Relaxed structures: YSi2

In YSi2, one Y atom in 10 was replaced by Mn, In or Sn. All runs used one cell of 30 atoms, in which the atoms and the lattice relaxed.

Mn substituting for Y in YSi2 (I41/amd), 1 in 10, spin-polarized, relaxed in r2SCAN:
30
Lattice="-3.9262 -7.8999 0 -7.853 3.9503 0 1.9634 -5.9251 -7.3671" pbc="T T T"
Y -3.92 -11.854 -7.293
Y -3.927 -7.902 -7.296
Y -3.934 -3.949 -7.293
Si -1.988 -9.87 -6.225
Si -5.866 -5.934 -6.225
Si -5.902 -9.819 -6.087
Si -1.952 -5.985 -6.087
Si -5.89 -1.977 -6.084
Si -9.753 -7.845 -4.86
Si -5.954 -4.009 -4.86
Si -1.964 -3.952 -4.887
Si -1.875 -7.981 -4.822
Si -5.979 -7.822 -4.822
Mn -7.854 -5.927 -4.634
Y -3.925 -9.866 -3.67
Y -3.929 -5.938 -3.67
Y -7.842 -1.981 -3.642
Y -3.939 -1.972 -3.642
Si -5.945 -4.042 -2.462
Si -1.964 -3.952 -2.506
Si -5.836 0.088 -2.462
Si -5.906 -7.823 -2.426
Si -9.801 -4.031 -2.426
Si -3.947 -3.942 -1.247
Si -7.834 -0.011 -1.247
Si -3.927 -7.902 -1.149
Si -7.858 -3.998 -1.12
Si -3.923 0.044 -1.12
Y -9.831 -1.967 -0.035
Y -1.95 -1.986 -0.035

Mn substituting for Y in YSi2 (I41/amd), 1 in 10, spin-polarized, relaxed in PBEsol:
30
Lattice="-3.8757 -7.7143 0 -7.7585 3.8607 0 1.9414 -5.7875 -7.3789" pbc="T T T"
Y -3.877 -7.716 -7.27
Y -3.865 -11.568 -7.235
Y -3.888 -3.865 -7.235
Si -1.934 -9.629 -6.296
Si -5.819 -5.803 -6.296
Si -5.855 -9.546 -6.071
Si -1.898 -5.887 -6.071
Si -5.818 -1.929 -6.045
Mn -7.756 -5.786 -5.023
Si -1.939 -3.859 -4.872
Si -1.683 -7.859 -4.789
Si -9.511 -7.589 -4.839
Si -6.07 -7.574 -4.789
Si -6.001 -3.983 -4.839
Y -3.897 -9.602 -3.695
Y -3.856 -5.83 -3.695
Y -3.923 -1.961 -3.58
Y -7.713 -1.896 -3.58
Si -5.894 -4.034 -2.457
Si -1.939 -3.859 -2.514
Si -5.742 0.176 -2.457
Si -5.839 -7.592 -2.413
Si -9.672 -3.98 -2.413
Si -3.911 -3.853 -1.267
Si -7.725 -0.005 -1.267
Si -3.877 -7.716 -1.124
Si -7.762 -3.92 -1.087
Si -3.874 0.063 -1.087
Y -9.709 -1.922 -0.107
Y -1.926 -1.935 -0.107

Mn substituting for Y in YSi2 (I41/amd), 1 in 10, spin-polarized, relaxed in r2SCAN+rVV10:
30
Lattice="-3.9155 -7.8705 0 -7.832 3.9358 0 1.9583 -5.9031 -7.3567" pbc="T T T"
Y -3.909 -11.81 -7.28
Y -3.916 -7.872 -7.289
Y -3.924 -3.935 -7.28
Si -1.981 -9.832 -6.216
Si -5.852 -5.912 -6.216
Si -5.888 -9.784 -6.08
Si -1.945 -5.961 -6.08
Si -5.875 -1.969 -6.079
Si -9.725 -7.816 -4.854
Si -5.939 -3.994 -4.854
Si -1.959 -3.937 -4.876
Si -1.868 -7.95 -4.815
Si -5.964 -7.795 -4.815
Mn -7.832 -5.905 -4.614
Y -3.917 -9.827 -3.666
Y -3.915 -5.918 -3.666
Y -7.818 -1.973 -3.635
Y -3.931 -1.966 -3.635
Si -5.93 -4.035 -2.462
Si -1.959 -3.937 -2.499
Si -5.819 0.097 -2.462
Si -5.893 -7.789 -2.425
Si -9.772 -4.021 -2.425
Si -3.916 -7.872 -1.152
Si -3.939 -3.928 -1.244
Si -7.811 -0.01 -1.244
Si -7.835 -3.985 -1.121
Si -3.914 0.046 -1.121
Y -9.804 -1.961 -0.035
Y -1.945 -1.978 -0.035

Mn substituting for Y in YSi2 (I41/amd), 1 in 10, spin-polarized, relaxed in HSE06:
30
Lattice="-3.9138 -7.8121 0 -7.8315 3.908 0 1.9588 -5.86 -7.4278" pbc="T T T"
Y -3.911 -11.724 -7.363
Y -3.915 -7.814 -7.406
Y -3.919 -3.904 -7.363
Si -1.966 -9.755 -6.269
Si -5.864 -5.873 -6.269
Si -5.881 -9.73 -6.173
Si -1.949 -5.898 -6.173
Si -5.873 -1.954 -6.19
Si -1.905 -7.864 -4.871
Si -9.762 -7.781 -4.919
Si -5.924 -7.764 -4.871
Si -5.898 -3.939 -4.919
Si -1.958 -3.908 -4.905
Mn -7.83 -5.86 -4.32
Y -3.93 -9.752 -3.699
Y -3.899 -5.876 -3.699
Y -7.814 -1.959 -3.681
Y -3.933 -1.949 -3.681
Si -5.896 -7.732 -2.464
Si -9.765 -3.988 -2.464
Si -5.929 -4.017 -2.515
Si -1.958 -3.908 -2.506
Si -5.818 0.109 -2.515
Si -3.948 -3.908 -1.253
Si -7.799 0 -1.253
Si -3.915 -7.814 -1.193
Si -7.828 -3.96 -1.157
Si -3.919 0.052 -1.157
Y -1.947 -1.965 -0.015
Y -9.8 -1.943 -0.015

Mn substituting for Y in YSi2 (I41/amd), 1 in 10, spin-polarized, relaxed in HISS:
30
Lattice="-3.9085 -7.813 0 -7.8215 3.9088 0 1.9565 -5.8609 -7.3727" pbc="T T T"
Y -3.909 -7.815 -7.358
Y -3.905 -11.726 -7.316
Y -3.913 -3.904 -7.316
Si -1.954 -9.758 -6.211
Si -5.865 -5.872 -6.211
Si -5.871 -9.733 -6.129
Si -1.947 -5.896 -6.129
Si -5.866 -1.954 -6.148
Si -9.752 -7.789 -4.894
Si -5.888 -3.932 -4.894
Si -1.955 -3.908 -4.877
Si -1.909 -7.86 -4.847
Si -5.909 -7.77 -4.847
Mn -7.82 -5.861 -4.159
Y -3.925 -9.755 -3.677
Y -3.894 -5.875 -3.677
Y -7.806 -1.956 -3.66
Y -3.926 -1.952 -3.66
Si -5.917 -4.004 -2.5
Si -1.955 -3.908 -2.485
Si -5.815 0.096 -2.5
Si -5.885 -7.744 -2.448
Si -9.755 -3.977 -2.448
Si -3.909 -7.815 -1.191
Si -7.817 -3.959 -1.161
Si -3.942 -3.91 -1.244
Si -7.789 0.002 -1.244
Si -3.914 0.051 -1.161
Y -1.946 -1.965 -0.013
Y -9.786 -1.943 -0.013

In substituting for Y in YSi2 (I41/amd), 1 in 10, relaxed in r2SCAN:
{"group": "I-4", "cell": {"a": 8.986, "c": 14.365}, "sites": [["In", "2d", 0, 0.5, 0.75], ["Si", "4e", 0, 0, 0.0824], ["Si", "4f", 0, 0.5, 0.1669], ["Si", "8g", 0.0981, 0.2023, 0.6687], ["Si", "8g", 0.0991, 0.1993, 0.8344], ["Si", "8g", 0.0998, 0.7037, 0.4155], ["Si", "8g", 0.0998, 0.699, 0.5803], ["Y", "2b", 0, 0, 0.5], ["Y", "8g", 0.0977, 0.6988, 0.9994], ["Y", "8g", 0.1008, 0.2021, 0.2493]]}

In substituting for Y in YSi2 (I41/amd), 1 in 10, relaxed in PBEsol:
{"group": "I-4", "cell": {"a": 8.8, "c": 14.622}, "sites": [["In", "2d", 0, 0.5, 0.75], ["Si", "4e", 0, 0, 0.0814], ["Si", "4f", 0, 0.5, 0.168], ["Si", "8g", 0.0989, 0.7029, 0.4174], ["Si", "8g", 0.0992, 0.202, 0.6692], ["Si", "8g", 0.0993, 0.2, 0.8331], ["Si", "8g", 0.0994, 0.6995, 0.5795], ["Y", "2b", 0, 0, 0.5], ["Y", "8g", 0.098, 0.6995, 0.9992], ["Y", "8g", 0.1003, 0.2015, 0.2489]]}

In substituting for Y in YSi2 (I41/amd), 1 in 10, relaxed in r2SCAN+rVV10:
{"group": "I-4", "cell": {"a": 8.95, "c": 14.371}, "sites": [["In", "2d", 0, 0.5, 0.75], ["Si", "4e", 0, 0, 0.0823], ["Si", "4f", 0, 0.5, 0.167], ["Si", "8g", 0.0983, 0.2024, 0.6687], ["Si", "8g", 0.099, 0.1995, 0.8342], ["Si", "8g", 0.0996, 0.7036, 0.4157], ["Si", "8g", 0.0997, 0.6989, 0.5803], ["Y", "2b", 0, 0, 0.5], ["Y", "8g", 0.0978, 0.6989, 0.9994], ["Y", "8g", 0.1007, 0.2021, 0.2493]]}

In substituting for Y in YSi2 (I41/amd), 1 in 10, relaxed in HSE06:
{"group": "I-4", "cell": {"a": 8.841, "c": 14.741}, "sites": [["In", "2d", 0, 0.5, 0.75], ["Si", "4e", 0, 0, 0.0814], ["Si", "4f", 0, 0.5, 0.1677], ["Si", "8g", 0.0988, 0.7027, 0.4177], ["Si", "8g", 0.0991, 0.1997, 0.8332], ["Si", "8g", 0.0993, 0.6994, 0.5797], ["Si", "8g", 0.0995, 0.2016, 0.669], ["Y", "2b", 0, 0, 0.5], ["Y", "8g", 0.0978, 0.6994, 0.9989], ["Y", "8g", 0.1003, 0.2015, 0.2488]]}

In substituting for Y in YSi2 (I41/amd), 1 in 10, relaxed in HISS:
{"group": "I-4", "cell": {"a": 8.825, "c": 14.656}, "sites": [["In", "2d", 0, 0.5, 0.75], ["Si", "4e", 0, 0, 0.0817], ["Si", "4f", 0, 0.5, 0.1675], ["Si", "8g", 0.0989, 0.7027, 0.4175], ["Si", "8g", 0.0989, 0.1998, 0.8335], ["Si", "8g", 0.0991, 0.6992, 0.58], ["Si", "8g", 0.0996, 0.2019, 0.6689], ["Y", "2b", 0, 0, 0.5], ["Y", "8g", 0.0979, 0.6996, 0.999], ["Y", "8g", 0.1001, 0.2013, 0.2489]]}

Sn substituting for Y in YSi2 (I41/amd), 1 in 10, relaxed in r2SCAN:
{"group": "I-4", "cell": {"a": 8.972, "c": 14.405}, "sites": [["Si", "4e", 0, 0, 0.0824], ["Si", "4f", 0, 0.5, 0.1672], ["Si", "8g", 0.0974, 0.2018, 0.6687], ["Si", "8g", 0.1, 0.6996, 0.5798], ["Si", "8g", 0.1003, 0.7035, 0.415], ["Si", "8g", 0.1003, 0.1993, 0.8345], ["Sn", "2d", 0, 0.5, 0.75], ["Y", "2b", 0, 0, 0.5], ["Y", "8g", 0.0981, 0.6985, 0.9991], ["Y", "8g", 0.1001, 0.2017, 0.2493]]}

Sn substituting for Y in YSi2 (I41/amd), 1 in 10, relaxed in PBEsol:
{"group": "I-4", "cell": {"a": 8.804, "c": 14.607}, "sites": [["Si", "4e", 0, 0, 0.0814], ["Si", "4f", 0, 0.5, 0.1681], ["Si", "8g", 0.098, 0.2012, 0.6691], ["Si", "8g", 0.0997, 0.7027, 0.4167], ["Si", "8g", 0.0999, 0.7001, 0.5791], ["Si", "8g", 0.1008, 0.1995, 0.8333], ["Sn", "2d", 0, 0.5, 0.75], ["Y", "2b", 0, 0, 0.5], ["Y", "8g", 0.0981, 0.6992, 0.9991], ["Y", "8g", 0.1, 0.2013, 0.2489]]}

Sn substituting for Y in YSi2 (I41/amd), 1 in 10, relaxed in r2SCAN+rVV10:
{"group": "I-4", "cell": {"a": 8.937, "c": 14.411}, "sites": [["Si", "4e", 0, 0, 0.0823], ["Si", "4f", 0, 0.5, 0.1673], ["Si", "8g", 0.0975, 0.2019, 0.6688], ["Si", "8g", 0.0999, 0.6996, 0.5798], ["Si", "8g", 0.1002, 0.7033, 0.4152], ["Si", "8g", 0.1003, 0.1995, 0.8343], ["Sn", "2d", 0, 0.5, 0.75], ["Y", "2b", 0, 0, 0.5], ["Y", "8g", 0.0981, 0.6986, 0.9992], ["Y", "8g", 0.1, 0.2017, 0.2493]]}

Sn substituting for Y in YSi2 (I41/amd), 1 in 10, relaxed in HSE06:
{"group": "I-4", "cell": {"a": 8.845, "c": 14.731}, "sites": [["Si", "4e", 0, 0, 0.0814], ["Si", "4f", 0, 0.5, 0.168], ["Si", "8g", 0.0978, 0.2018, 0.669], ["Si", "8g", 0.0997, 0.6999, 0.579], ["Si", "8g", 0.0999, 0.7027, 0.4164], ["Si", "8g", 0.1007, 0.1994, 0.8337], ["Sn", "2d", 0, 0.5, 0.75], ["Y", "2b", 0, 0, 0.5], ["Y", "8g", 0.0981, 0.699, 0.999], ["Y", "8g", 0.0999, 0.2012, 0.2489]]}

Sn substituting for Y in YSi2 (I41/amd), 1 in 10, relaxed in HISS:
{"group": "I-4", "cell": {"a": 8.836, "c": 14.618}, "sites": [["Si", "4e", 0, 0, 0.0817], ["Si", "4f", 0, 0.5, 0.1677], ["Si", "8g", 0.0977, 0.2022, 0.6689], ["Si", "8g", 0.0996, 0.6996, 0.5792], ["Si", "8g", 0.1001, 0.7029, 0.4159], ["Si", "8g", 0.1004, 0.1995, 0.8341], ["Sn", "2d", 0, 0.5, 0.75], ["Y", "2b", 0, 0, 0.5], ["Y", "8g", 0.0981, 0.6989, 0.9991], ["Y", "8g", 0.0997, 0.2013, 0.2491]]}
